Relaxed structures: Pb2NI

In Pb2NI, every I atom was replaced by Cl or Br. Each began in the structure of Pb2NI, and the atoms and the lattice relaxed within its symmetry.

Pb2NI (R-3m), unstable to distortion according to a learned potential, relaxed in r2SCAN (VASP):
{"group": "R-3m", "cell": {"a": 3.908, "c": 23.575}, "sites": [["I", "3b", 0, 0, 0.5], ["N", "3a", 0, 0, 0], ["Pb", "6c", 0, 0, 0.277]]}

Pb2NI (R-3m), unstable to distortion according to a learned potential, relaxed in PBE (GPAW):
{"group": "R-3m", "cell": {"a": 3.931, "c": 23.625}, "sites": [["I", "3b", 0, 0, 0.5], ["N", "3a", 0, 0, 0], ["Pb", "6c", 0, 0, 0.2769]]}

Pb2NI (R-3m), unstable to distortion according to a learned potential, relaxed in LDA (CP2K):
{"group": "R-3m", "cell": {"a": 3.815, "c": 22.884}, "sites": [["I", "3b", 0, 0, 0.5], ["N", "3a", 0, 0, 0], ["Pb", "6c", 0, 0, 0.2764]]}

Pb2NCl (R-3m), unstable to distortion according to a learned potential, relaxed in r2SCAN (VASP):
{"group": "R-3m", "cell": {"a": 3.759, "c": 22.17}, "sites": [["Cl", "3b", 0, 0, 0.5], ["N", "3a", 0, 0, 0], ["Pb", "6c", 0, 0, 0.2708]]}

Pb2NCl (R-3m), unstable to distortion according to a learned potential, relaxed in LDA (CP2K):
{"group": "R-3m", "cell": {"a": 3.662, "c": 21.573}, "sites": [["Cl", "3b", 0, 0, 0.5], ["N", "3a", 0, 0, 0], ["Pb", "6c", 0, 0, 0.2699]]}

Pb2NBr (R-3m), unstable to distortion according to a learned potential, relaxed in PBE (GPAW):
{"group": "R-3m", "cell": {"a": 3.839, "c": 22.853}, "sites": [["Br", "3b", 0, 0, 0.5], ["N", "3a", 0, 0, 0], ["Pb", "6c", 0, 0, 0.2734]]}

Pb2NBr (R-3m), unstable to distortion according to a learned potential, relaxed in LDA (CP2K):
{"group": "R-3m", "cell": {"a": 3.712, "c": 22.205}, "sites": [["Br", "3b", 0, 0, 0.5], ["N", "3a", 0, 0, 0], ["Pb", "6c", 0, 0, 0.2726]]}

Pb2NBr (R-3m), held on the lattice of Pb2NI, relaxed in r2SCAN (VASP):
{"group": "R-3m", "cell": {"a": 3.908, "c": 23.575}, "sites": [["Br", "3b", 0, 0, 0.5], ["N", "3a", 0, 0, 0], ["Pb", "6c", 0, 0, 0.2748]]}

Pb2NBr (R-3m), held on the lattice of Pb2NI, relaxed in PBE (GPAW):
{"group": "R-3m", "cell": {"a": 3.931, "c": 23.625}, "sites": [["Br", "3b", 0, 0, 0.5], ["N", "3a", 0, 0, 0], ["Pb", "6c", 0, 0, 0.2747]]}

Pb2NBr (R-3m), held on the lattice of Pb2NI, relaxed in LDA (CP2K):
{"group": "R-3m", "cell": {"a": 3.815, "c": 22.884}, "sites": [["Br", "3b", 0, 0, 0.5], ["N", "3a", 0, 0, 0], ["Pb", "6c", 0, 0, 0.274]]}
